Monoclinic Sr2Ni5PdSn from first principles

Sr2Ni5PdSn was built from Sr2Pd6Sn (C2/m) by replacing 83.3% of the Pd by Ni in an ordered pattern.

Method
The geometry is from r2SCAN (500 eV cutoff) under symmetry constraints. Values from the hybrid HSE06 and PBEsol follow a separate relaxation.

Computing times, on virtual CPUs of a shared AMD EPYC server
Method | k-points | One run
r2SCAN | 6×6×5 | 2.2 min on 1 CPU
PBEsol | 6×6×5 | 78 s on 1 CPU
HSE06 | 6×6×5 | 4.6 min on 6 CPUs
One run is the wall time to compute the 9-atom cell from scratch, at fixed geometry with those k-points, plus any analysis of its bands, orbitals and charges, which differs between methods.

The properties listed below are for a state with no moment on Ni. HSE06 tends to make a metal's bands too wide and its moments too large, so a GGA is often nearer to measurement. The density of states is a broadened average over interpolated bands, and can be 20% or more from the value at the Fermi level itself.

Properties
Property | Method and value
Formation energy (eV/atom) | r2SCAN gives −0.072, HSE06 gives −0.082, PBEsol gives −0.107
Volume per atom (Å³) | r2SCAN gives 17.50, HSE06 gives 17.48, PBEsol gives 16.99
Bulk modulus (GPa) | r2SCAN gives 87, PBEsol gives 94
Density of states within 0.4 eV of E_F (states/eV per atom) | r2SCAN gives 0.98, HSE06 gives 0.39, PBEsol gives 1.05

It has no band gap in r2SCAN, and the states at the Fermi level are mainly Ni d. It has none in HSE06 either.

Stability
At 0 K, PBEsol finds no imaginary vibration at the zone centre, though the machine-learned potential PET-OMat-S finds it unstable, with imaginary vibration in a supercell of 72 atoms (down to 40i cm⁻¹). Its r2SCAN energy of mixing from Sr2Pd6Sn and Sr2Ni6Sn in the C2/m structure is +10 meV/atom.

Structure
The crystal is monoclinic, Cm (No. 8), with a = 9.993 Å, b = 5.628 Å, c = 5.868 Å, β = 107.3°. Its sites are Sr 2a (0.365, 0, 0.178), 2a (0.639, 0, 0.822); Pd 2a (0.112, 0, 0.638); Ni 2a (0.866, 0, 0.353), 4b (0.157, 0.287, 0.329), 4b (0.353, 0.223, 0.667); Sn 2a (0.998, 0, 0.016).